Relaxed structures: La3InO

Hydrostatic pressure was applied to La3InO. The atoms and the lattice relaxed at each pressure.

La3InO (Pm-3m), relaxed in MS-PBEl (VASP):
{"group": "Pm-3m", "cell": {"a": 5.072}, "sites": [["In", "1a", 0, 0, 0], ["La", "3c", 0, 0.5, 0.5], ["O", "1b", 0.5, 0.5, 0.5]]}

La3InO (Pm-3m), at 0.5 GPa, relaxed in r2SCAN (our DFT code):
{"group": "Pm-3m", "cell": {"a": 5.074}, "sites": [["In", "1a", 0, 0, 0], ["La", "3c", 0, 0.5, 0.5], ["O", "1b", 0.5, 0.5, 0.5]]}

La3InO (Pm-3m), at 0.5 GPa, relaxed in PBEsol (our DFT code):
{"group": "Pm-3m", "cell": {"a": 5.0}, "sites": [["In", "1a", 0, 0, 0], ["La", "3c", 0, 0.5, 0.5], ["O", "1b", 0.5, 0.5, 0.5]]}

La3InO (Pm-3m), at 0.5 GPa, relaxed in r2SCAN+SOC (our DFT code):
{"group": "Pm-3m", "cell": {"a": 5.073}, "sites": [["In", "1a", 0, 0, 0], ["La", "3c", 0, 0.5, 0.5], ["O", "1b", 0.5, 0.5, 0.5]]}

La3InO (Pm-3m), at 0.5 GPa, relaxed in MS-PBEl (VASP):
{"group": "Pm-3m", "cell": {"a": 5.06}, "sites": [["In", "1a", 0, 0, 0], ["La", "3c", 0, 0.5, 0.5], ["O", "1b", 0.5, 0.5, 0.5]]}

La3InO (Pm-3m), at 0.5 GPa, relaxed in HSE06 (our DFT code):
{"group": "Pm-3m", "cell": {"a": 5.066}, "sites": [["In", "1a", 0, 0, 0], ["La", "3c", 0, 0.5, 0.5], ["O", "1b", 0.5, 0.5, 0.5]]}

La3InO (Pm-3m), at 1 GPa, relaxed in r2SCAN (our DFT code):
{"group": "Pm-3m", "cell": {"a": 5.063}, "sites": [["In", "1a", 0, 0, 0], ["La", "3c", 0, 0.5, 0.5], ["O", "1b", 0.5, 0.5, 0.5]]}

La3InO (Pm-3m), at 1 GPa, relaxed in PBEsol (our DFT code):
{"group": "Pm-3m", "cell": {"a": 4.989}, "sites": [["In", "1a", 0, 0, 0], ["La", "3c", 0, 0.5, 0.5], ["O", "1b", 0.5, 0.5, 0.5]]}

La3InO (Pm-3m), at 1 GPa, relaxed in r2SCAN+SOC (our DFT code):
{"group": "Pm-3m", "cell": {"a": 5.062}, "sites": [["In", "1a", 0, 0, 0], ["La", "3c", 0, 0.5, 0.5], ["O", "1b", 0.5, 0.5, 0.5]]}

La3InO (Pm-3m), at 1 GPa, relaxed in MS-PBEl (VASP):
{"group": "Pm-3m", "cell": {"a": 5.048}, "sites": [["In", "1a", 0, 0, 0], ["La", "3c", 0, 0.5, 0.5], ["O", "1b", 0.5, 0.5, 0.5]]}

La3InO (Pm-3m), at 1 GPa, relaxed in HSE06 (our DFT code):
{"group": "Pm-3m", "cell": {"a": 5.054}, "sites": [["In", "1a", 0, 0, 0], ["La", "3c", 0, 0.5, 0.5], ["O", "1b", 0.5, 0.5, 0.5]]}

La3InO (Pm-3m), at 1.5 GPa, relaxed in r2SCAN (our DFT code):
{"group": "Pm-3m", "cell": {"a": 5.051}, "sites": [["In", "1a", 0, 0, 0], ["La", "3c", 0, 0.5, 0.5], ["O", "1b", 0.5, 0.5, 0.5]]}

La3InO (Pm-3m), at 1.5 GPa, relaxed in PBEsol (our DFT code):
{"group": "Pm-3m", "cell": {"a": 4.978}, "sites": [["In", "1a", 0, 0, 0], ["La", "3c", 0, 0.5, 0.5], ["O", "1b", 0.5, 0.5, 0.5]]}

La3InO (Pm-3m), at 1.5 GPa, relaxed in r2SCAN+SOC (our DFT code):
{"group": "Pm-3m", "cell": {"a": 5.05}, "sites": [["In", "1a", 0, 0, 0], ["La", "3c", 0, 0.5, 0.5], ["O", "1b", 0.5, 0.5, 0.5]]}

La3InO (Pm-3m), at 1.5 GPa, relaxed in MS-PBEl (VASP):
{"group": "Pm-3m", "cell": {"a": 5.036}, "sites": [["In", "1a", 0, 0, 0], ["La", "3c", 0, 0.5, 0.5], ["O", "1b", 0.5, 0.5, 0.5]]}

La3InO (Pm-3m), at 1.5 GPa, relaxed in HSE06 (our DFT code):
{"group": "Pm-3m", "cell": {"a": 5.043}, "sites": [["In", "1a", 0, 0, 0], ["La", "3c", 0, 0.5, 0.5], ["O", "1b", 0.5, 0.5, 0.5]]}
